Relaxed structures: Li2CuSn

In Li2CuSn, every Cu atom was replaced by Ag or Au. Each began in the structure of Li2CuSn, and the atoms and the lattice relaxed within its symmetry.

Li2CuSn (F-43m), relaxed in PBEsol (VASP):
{"group": "F-43m", "cell": {"a": 6.215}, "sites": [["Cu", "4d", 0.25, 0.25, 0.75], ["Li", "4b", 0, 0, 0.5], ["Li", "4c", 0.25, 0.25, 0.25], ["Sn", "4a", 0, 0, 0]]}

Li2CuSn (F-43m), relaxed in LDA (GPAW):
{"group": "F-43m", "cell": {"a": 6.13}, "sites": [["Cu", "4d", 0.25, 0.25, 0.75], ["Li", "4b", 0, 0, 0.5], ["Li", "4c", 0.25, 0.25, 0.25], ["Sn", "4a", 0, 0, 0]]}

Li2CuSn (F-43m), relaxed in r2SCAN (GPAW):
{"group": "F-43m", "cell": {"a": 6.274}, "sites": [["Cu", "4d", 0.25, 0.25, 0.75], ["Li", "4b", 0, 0, 0.5], ["Li", "4c", 0.25, 0.25, 0.25], ["Sn", "4a", 0, 0, 0]]}

Li2AgSn (F-43m), relaxed in LDA (GPAW):
{"group": "F-43m", "cell": {"a": 6.394}, "sites": [["Ag", "4d", 0.25, 0.25, 0.75], ["Li", "4b", 0, 0, 0.5], ["Li", "4c", 0.25, 0.25, 0.25], ["Sn", "4a", 0, 0, 0]]}

Li2AgSn (F-43m), relaxed in r2SCAN (GPAW):
{"group": "F-43m", "cell": {"a": 6.554}, "sites": [["Ag", "4d", 0.25, 0.25, 0.75], ["Li", "4b", 0, 0, 0.5], ["Li", "4c", 0.25, 0.25, 0.25], ["Sn", "4a", 0, 0, 0]]}

Li2AuSn (F-43m), relaxed in LDA (GPAW):
{"group": "F-43m", "cell": {"a": 6.37}, "sites": [["Au", "4d", 0.25, 0.25, 0.75], ["Li", "4b", 0, 0, 0.5], ["Li", "4c", 0.25, 0.25, 0.25], ["Sn", "4a", 0, 0, 0]]}

Li2AuSn (F-43m), relaxed in r2SCAN (GPAW):
{"group": "F-43m", "cell": {"a": 6.494}, "sites": [["Au", "4d", 0.25, 0.25, 0.75], ["Li", "4b", 0, 0, 0.5], ["Li", "4c", 0.25, 0.25, 0.25], ["Sn", "4a", 0, 0, 0]]}

Li2AuSn (F-43m), held on the lattice of Li2CuSn, relaxed in PBEsol (VASP):
{"group": "F-43m", "cell": {"a": 6.215}, "sites": [["Au", "4d", 0.25, 0.25, 0.75], ["Li", "4b", 0, 0, 0.5], ["Li", "4c", 0.25, 0.25, 0.25], ["Sn", "4a", 0, 0, 0]]}

Li2AuSn (F-43m), held on the lattice of Li2CuSn, relaxed in LDA (GPAW):
{"group": "F-43m", "cell": {"a": 6.13}, "sites": [["Au", "4d", 0.25, 0.25, 0.75], ["Li", "4b", 0, 0, 0.5], ["Li", "4c", 0.25, 0.25, 0.25], ["Sn", "4a", 0, 0, 0]]}

Li2AuSn (F-43m), held on the lattice of Li2CuSn, relaxed in r2SCAN (GPAW):
{"group": "F-43m", "cell": {"a": 6.274}, "sites": [["Au", "4d", 0.25, 0.25, 0.75], ["Li", "4b", 0, 0, 0.5], ["Li", "4c", 0.25, 0.25, 0.25], ["Sn", "4a", 0, 0, 0]]}
